Relaxed structures: RbNa2TaSe4

Films of RbNa2TaSe4 with (100) faces were cut to different thicknesses. Each has the bulk's composition, and bare surfaces. Indices refer to the conventional cell of the ordered crystal (I-42m). The in-plane lattice was held at the bulk's, and all atoms relaxed.

RbNa2TaSe4 (I-42m), relaxed in r2SCAN+D3(BJ):
{"group": "I-42m", "cell": {"a": 7.504, "c": 8.764}, "sites": [["Na", "4d", 0, 0.5, 0.25], ["Rb", "2a", 0, 0, 0], ["Se", "8i", 0.1872, 0.1872, 0.3463], ["Ta", "2b", 0, 0, 0.5]]}

The (100) surface of RbNa2TaSe4 (I-42m), 3.8 Å film, relaxed in HSE06:
8
Lattice="7.5724 0 0 0 9.0585 0 0 0 15.8013" pbc="T T F"
Se 5.162 1.436 6.538
Se 2.41 7.622 6.538
Ta 3.786 0 7.901
Na 0 1.585 7.901
Rb 3.786 4.529 7.901
Na 0 7.474 7.901
Se 2.41 1.436 9.264
Se 5.162 7.622 9.264

The (100) surface of RbNa2TaSe4 (I-42m), 3.8 Å film, relaxed in PBEsol:
8
Lattice="7.5295 0 0 0 8.7523 0 0 0 15.8013" pbc="T T F"
Se 5.135 1.426 6.527
Se 2.395 7.326 6.527
Ta 3.765 0 7.901
Na 0 1.577 7.901
Rb 3.765 4.376 7.901
Na 0 7.175 7.901
Se 2.395 1.426 9.274
Se 5.135 7.326 9.274

The (100) surface of RbNa2TaSe4 (I-42m), 3.8 Å film, relaxed in r2SCAN:
8
Lattice="7.5566 0 0 0 8.9328 0 0 0 15.8013" pbc="T T F"
Se 5.156 1.43 6.531
Se 2.401 7.503 6.531
Ta 3.778 0 7.901
Na 0 1.581 7.901
Rb 3.778 4.466 7.901
Na 0 7.352 7.901
Se 2.401 1.43 9.271
Se 5.156 7.503 9.271

The (100) surface of RbNa2TaSe4 (I-42m), 3.8 Å film, relaxed in r2SCAN+D3(BJ):
8
Lattice="7.5034 0 0 0 8.7641 0 0 0 15.8013" pbc="T T F"
Se 5.125 1.419 6.518
Se 2.379 7.345 6.518
Ta 3.752 0 7.901
Na 0 1.577 7.901
Rb 3.752 4.382 7.901
Na 0 7.187 7.901
Se 2.379 1.419 9.283
Se 5.125 7.345 9.283

The (100) surface of RbNa2TaSe4 (I-42m), 7.5 Å film, relaxed in HSE06:
16
Lattice="7.5724 0 0 0 9.0585 0 0 0 19.5662" pbc="T T F"
Se 4.825 1.604 6.363
Se 2.747 7.454 6.363
Rb 3.786 4.529 7.618
Ta 3.786 0 7.753
Na 6.87 1.672 8.392
Na 0.702 7.386 8.392
Se 2.05 1.007 9.154
Se 5.522 8.051 9.154
Se 5.836 3.522 10.412
Se 1.736 5.536 10.412
Na 3.084 2.857 11.175
Na 4.488 6.201 11.175
Ta 0 4.529 11.813
Rb 0 0 11.949
Se 1.039 2.925 13.203
Se 6.533 6.134 13.203

The (100) surface of RbNa2TaSe4 (I-42m), 7.5 Å film, relaxed in PBEsol:
16
Lattice="7.5295 0 0 0 8.7523 0 0 0 19.5662" pbc="T T F"
Se 4.806 1.587 6.325
Se 2.723 7.165 6.325
Ta 3.765 0 7.731
Rb 3.765 4.376 7.759
Na 6.839 1.645 8.333
Na 0.69 7.107 8.333
Se 2.038 1.035 9.117
Se 5.492 7.717 9.117
Se 5.803 3.341 10.449
Se 1.727 5.411 10.449
Na 3.074 2.731 11.234
Na 4.455 6.022 11.234
Rb 0 0 11.807
Ta 0 4.376 11.835
Se 1.042 2.789 13.241
Se 6.488 5.964 13.241

The (100) surface of RbNa2TaSe4 (I-42m), 7.5 Å film, relaxed in r2SCAN:
16
Lattice="7.5566 0 0 0 8.9328 0 0 0 19.5662" pbc="T T F"
Se 4.841 1.59 6.338
Se 2.715 7.343 6.338
Ta 3.778 0 7.73
Rb 3.778 4.466 7.676
Na 6.867 1.659 8.366
Na 0.689 7.274 8.366
Se 2.053 1.036 9.13
Se 5.504 7.897 9.13
Se 5.831 3.431 10.437
Se 1.725 5.502 10.437
Na 3.089 2.807 11.2
Na 4.468 6.125 11.2
Ta 0 4.466 11.836
Rb 0 0 11.89
Se 1.063 2.877 13.229
Se 6.494 6.056 13.229

The (100) surface of RbNa2TaSe4 (I-42m), 7.5 Å film, relaxed in r2SCAN+D3(BJ):
16
Lattice="7.5034 0 0 0 8.7641 0 0 0 19.5662" pbc="T T F"
Se 4.837 1.572 6.304
Se 2.666 7.192 6.304
Ta 3.752 0 7.697
Rb 3.752 4.382 7.734
Na 6.835 1.647 8.336
Na 0.668 7.118 8.336
Se 2.048 1.06 9.102
Se 5.455 7.704 9.102
Se 5.8 3.322 10.465
Se 1.703 5.442 10.465
Na 3.083 2.736 11.23
Na 4.42 6.029 11.23
Rb 0 0 11.832
Ta 0 4.382 11.869
Se 1.085 2.81 13.262
Se 6.418 5.954 13.262

The (100) surface of RbNa2TaSe4 (I-42m), 11.3 Å film, relaxed in HSE06:
24
Lattice="7.5724 0 0 0 9.0585 0 0 0 23.3311" pbc="T T F"
Se 4.82 1.622 6.347
Se 2.752 7.437 6.347
Ta 3.786 0 7.732
Rb 3.786 4.529 7.956
Na 7.039 1.628 8.101
Na 0.534 7.431 8.101
Se 2.129 1.07 9.168
Se 5.444 7.988 9.168
Se 6.127 3.178 10.311
Se 1.446 5.88 10.311
Rb 0 0 11.666
Na 3.786 2.051 11.666
Ta 0 4.529 11.666
Na 3.786 7.008 11.666
Se 1.446 3.178 13.02
Se 6.127 5.88 13.02
Se 5.444 1.07 14.163
Se 2.129 7.988 14.163
Na 0.534 1.628 15.23
Na 7.039 7.431 15.23
Rb 3.786 4.529 15.375
Ta 3.786 0 15.599
Se 2.752 1.622 16.984
Se 4.82 7.437 16.984

The (100) surface of RbNa2TaSe4 (I-42m), 11.3 Å film, relaxed in PBEsol:
24
Lattice="7.5295 0 0 0 8.7523 0 0 0 23.3311" pbc="T T F"
Se 4.801 1.602 6.374
Se 2.729 7.15 6.374
Ta 3.765 0 7.78
Na 7.037 1.612 8.069
Rb 3.765 4.376 8.073
Na 0.493 7.141 8.069
Se 2.118 1.092 9.205
Se 5.412 7.661 9.205
Se 6.086 3.026 10.313
Se 1.443 5.726 10.313
Rb 0 0 11.666
Na 3.765 1.952 11.666
Ta 0 4.376 11.666
Na 3.765 6.801 11.666
Se 1.443 3.026 13.018
Se 6.086 5.726 13.018
Se 5.412 1.092 14.126
Se 2.118 7.661 14.126
Na 0.493 1.612 15.262
Rb 3.765 4.376 15.258
Na 7.037 7.141 15.262
Ta 3.765 0 15.551
Se 2.729 1.602 16.957
Se 4.801 7.15 16.957

The (100) surface of RbNa2TaSe4 (I-42m), 11.3 Å film, relaxed in r2SCAN:
24
Lattice="7.5566 0 0 0 8.9328 0 0 0 23.3311" pbc="T T F"
Se 4.844 1.599 6.353
Se 2.713 7.334 6.353
Ta 3.778 0 7.746
Rb 3.778 4.466 7.996
Na 7.066 1.637 8.083
Na 0.49 7.296 8.083
Se 2.141 1.105 9.182
Se 5.416 7.828 9.182
Se 6.111 3.113 10.309
Se 1.446 5.82 10.309
Rb 0 0 11.666
Na 3.778 2.012 11.666
Ta 0 4.466 11.666
Na 3.778 6.92 11.666
Se 1.446 3.113 13.022
Se 6.111 5.82 13.022
Se 5.416 1.105 14.149
Se 2.141 7.828 14.149
Na 0.49 1.637 15.248
Na 7.066 7.296 15.248
Rb 3.778 4.466 15.335
Ta 3.778 0 15.586
Se 2.713 1.599 16.978
Se 4.844 7.334 16.978

The (100) surface of RbNa2TaSe4 (I-42m), 11.3 Å film, relaxed in r2SCAN+D3(BJ):
24
Lattice="7.5034 0 0 0 8.7641 0 0 0 23.3311" pbc="T T F"
Se 4.853 1.566 6.364
Se 2.651 7.198 6.364
Ta 3.752 0 7.765
Rb 3.752 4.382 8.029
Na 7.076 1.652 8.064
Na 0.427 7.112 8.064
Se 2.149 1.142 9.206
Se 5.355 7.622 9.206
Se 6.061 3.035 10.305
Se 1.442 5.729 10.305
Rb 0 0 11.666
Na 3.752 1.976 11.666
Ta 0 4.382 11.666
Na 3.752 6.788 11.666
Se 1.442 3.035 13.026
Se 6.061 5.729 13.026
Se 5.355 1.142 14.125
Se 2.149 7.622 14.125
Na 0.427 1.652 15.267
Rb 3.752 4.382 15.302
Na 7.076 7.112 15.267
Ta 3.752 0 15.567
Se 2.651 1.566 16.967
Se 4.853 7.198 16.967

The (100) surface of RbNa2TaSe4 (I-42m), 15.1 Å film, relaxed in HSE06:
32
Lattice="7.5724 0 0 0 9.0585 0 0 0 27.096" pbc="T T F"
Se 4.807 1.621 6.38
Se 2.766 7.438 6.38
Ta 3.786 0 7.767
Rb 3.786 4.529 7.816
Na 6.936 1.638 8.292
Na 0.637 7.42 8.292
Se 2.071 1.012 9.187
Se 5.502 8.047 9.187
Se 5.967 3.393 10.366
Se 1.605 5.666 10.366
Na 3.494 2.256 11.469
Na 4.078 6.803 11.469
Ta 0 4.529 11.746
Rb 0 0 11.933
Se 1.205 3.015 13.158
Se 6.367 6.043 13.158
Se 4.991 1.514 13.938
Se 2.581 7.545 13.938
Rb 3.786 4.529 15.163
Ta 3.786 0 15.35
Na 7.28 2.274 15.627
Na 0.292 6.785 15.627
Se 2.181 1.136 16.73
Se 5.392 7.922 16.73
Se 5.857 3.517 17.909
Se 1.716 5.541 17.909
Na 3.15 2.891 18.804
Na 4.423 6.167 18.804
Rb 0 0 19.28
Ta 0 4.529 19.329
Se 1.02 2.909 20.716
Se 6.552 6.15 20.716

The (100) surface of RbNa2TaSe4 (I-42m), 15.1 Å film, relaxed in PBEsol:
32
Lattice="7.5295 0 0 0 8.7523 0 0 0 27.096" pbc="T T F"
Se 4.782 1.607 6.374
Se 2.748 7.145 6.374
Ta 3.765 0 7.778
Rb 3.765 4.376 7.942
Na 6.898 1.613 8.268
Na 0.631 7.14 8.268
Se 2.05 1.03 9.18
Se 5.479 7.722 9.18
Se 5.931 3.238 10.415
Se 1.599 5.515 10.415
Na 3.436 2.203 11.477
Na 4.094 6.549 11.477
Ta 0 4.376 11.798
Rb 0 0 11.868
Se 1.212 2.875 13.215
Se 6.318 5.877 13.215
Se 4.976 1.501 13.881
Se 2.553 7.251 13.881
Rb 3.765 4.376 15.228
Ta 3.765 0 15.298
Na 7.201 2.173 15.619
Na 0.329 6.579 15.619
Se 2.166 1.139 16.681
Se 5.364 7.614 16.681
Se 5.815 3.346 17.916
Se 1.714 5.406 17.916
Na 3.133 2.764 18.828
Na 4.396 5.989 18.828
Rb 0 0 19.154
Ta 0 4.376 19.318
Se 1.017 2.769 20.722
Se 6.513 5.983 20.722

The (100) surface of RbNa2TaSe4 (I-42m), 15.1 Å film, relaxed in r2SCAN:
32
Lattice="7.5566 0 0 0 8.9328 0 0 0 27.096" pbc="T T F"
Se 4.82 1.606 6.364
Se 2.736 7.326 6.364
Ta 3.778 0 7.756
Rb 3.778 4.466 7.864
Na 6.937 1.626 8.269
Na 0.62 7.307 8.269
Se 2.073 1.038 9.175
Se 5.483 7.895 9.175
Se 5.964 3.309 10.379
Se 1.593 5.624 10.379
Na 3.488 2.227 11.48
Na 4.069 6.706 11.48
Ta 0 4.466 11.762
Rb 0 0 11.891
Se 1.225 2.968 13.177
Se 6.332 5.965 13.177
Se 5.003 1.498 13.919
Se 2.553 7.435 13.919
Rb 3.778 4.466 15.205
Ta 3.778 0 15.334
Na 7.266 2.239 15.617
Na 0.291 6.693 15.617
Se 2.186 1.157 16.717
Se 5.371 7.775 16.717
Se 5.852 3.428 17.921
Se 1.705 5.504 17.921
Na 3.159 2.84 18.827
Na 4.398 6.093 18.827
Rb 0 0 19.233
Ta 0 4.466 19.34
Se 1.042 2.86 20.732
Se 6.515 6.073 20.732

The (100) surface of RbNa2TaSe4 (I-42m), 15.1 Å film, relaxed in r2SCAN+D3(BJ):
32
Lattice="7.5034 0 0 0 8.7641 0 0 0 27.096" pbc="T T F"
Se 4.814 1.586 6.359
Se 2.689 7.178 6.359
Ta 3.752 0 7.755
Rb 3.752 4.382 7.919
Na 6.91 1.617 8.259
Na 0.593 7.148 8.259
Se 2.067 1.06 9.178
Se 5.436 7.705 9.178
Se 5.923 3.219 10.399
Se 1.58 5.546 10.399
Na 3.458 2.189 11.495
Na 4.045 6.575 11.495
Ta 0 4.382 11.785
Rb 0 0 11.858
Se 1.237 2.902 13.203
Se 6.267 5.862 13.203
Se 4.989 1.48 13.893
Se 2.515 7.284 13.893
Rb 3.752 4.382 15.238
Ta 3.752 0 15.311
Na 7.21 2.193 15.601
Na 0.293 6.571 15.601
Se 2.172 1.164 16.697
Se 5.332 7.601 16.697
Se 5.819 3.322 17.918
Se 1.684 5.442 17.918
Na 3.159 2.765 18.837
Na 4.345 5.999 18.837
Rb 0 0 19.177
Ta 0 4.382 19.341
Se 1.063 2.796 20.737
Se 6.441 5.968 20.737
